Relaxed structures: Ga2Al2SiO8

Biaxial strain was applied to Ga2Al2SiO8 in the (001) plane. Positive strain is tensile. Indices refer to the conventional cell of the ordered crystal (C2/m). The atoms and the rest of the lattice relaxed, so that the only stress is the imposed one.

Ga2Al2SiO8 (C2/m), -1.6% biaxial strain in the (001) plane, relaxed in PBE (VASP):
{"group": "C2/m", "cell": {"a": 11.944, "b": 2.873, "c": 9.31, "beta": 125.61}, "sites": [["Al", "4i", 0.2459, 0, 0.6395], ["Ga", "4i", 0.0407, 0.5, 0.7238], ["O", "4i", 0.0657, 0.5, 0.9407], ["O", "4i", 0.122, 0, 0.7002], ["O", "4i", 0.1485, 0.5, 0.466], ["O", "4i", 0.1502, 0, 0.2154], ["Si", "2a", 0, 0, 0]]}

Ga2Al2SiO8 (C2/m), -0.8% biaxial strain in the (001) plane, relaxed in PBE (VASP):
{"group": "C2/m", "cell": {"a": 12.041, "b": 2.896, "c": 9.29, "beta": 125.84}, "sites": [["Al", "4i", 0.2462, 0, 0.6404], ["Ga", "4i", 0.0407, 0.5, 0.7222], ["O", "4i", 0.0632, 0.5, 0.9381], ["O", "4i", 0.1211, 0, 0.699], ["O", "4i", 0.1489, 0.5, 0.4657], ["O", "4i", 0.1517, 0, 0.2143], ["Si", "2a", 0, 0, 0]]}

Ga2Al2SiO8 (C2/m), +0.8% biaxial strain in the (001) plane, relaxed in PBE (VASP):
{"group": "C2/m", "cell": {"a": 12.235, "b": 2.943, "c": 9.257, "beta": 126.32}, "sites": [["Al", "4i", 0.2465, 0, 0.6418], ["Ga", "4i", 0.0406, 0.5, 0.7195], ["O", "4i", 0.0586, 0.5, 0.9336], ["O", "4i", 0.1197, 0, 0.6975], ["O", "4i", 0.1496, 0.5, 0.4653], ["O", "4i", 0.154, 0, 0.2125], ["Si", "2a", 0, 0, 0]]}

Ga2Al2SiO8 (C2/m), +1.6% biaxial strain in the (001) plane, relaxed in PBE (VASP):
{"group": "C2/m", "cell": {"a": 12.332, "b": 2.966, "c": 9.245, "beta": 126.57}, "sites": [["Al", "4i", 0.2466, 0, 0.6425], ["Ga", "4i", 0.0406, 0.5, 0.7185], ["O", "4i", 0.0565, 0.5, 0.9317], ["O", "4i", 0.1191, 0, 0.6971], ["O", "4i", 0.1499, 0.5, 0.4653], ["O", "4i", 0.1548, 0, 0.2117], ["Si", "2a", 0, 0, 0]]}

Ga2Al2SiO8 (C2/m), +1.6% biaxial strain in the (001) plane, other dimensions held, relaxed in PBE (VASP):
{"group": "C2/m", "cell": {"a": 12.332, "b": 2.966, "c": 9.324, "beta": 126.51}, "sites": [["Al", "4i", 0.2463, 0, 0.6422], ["Ga", "4i", 0.0403, 0.5, 0.7192], ["O", "4i", 0.0567, 0.5, 0.9319], ["O", "4i", 0.1187, 0, 0.6972], ["O", "4i", 0.15, 0.5, 0.4655], ["O", "4i", 0.1547, 0, 0.2119], ["Si", "2a", 0, 0, 0]]}
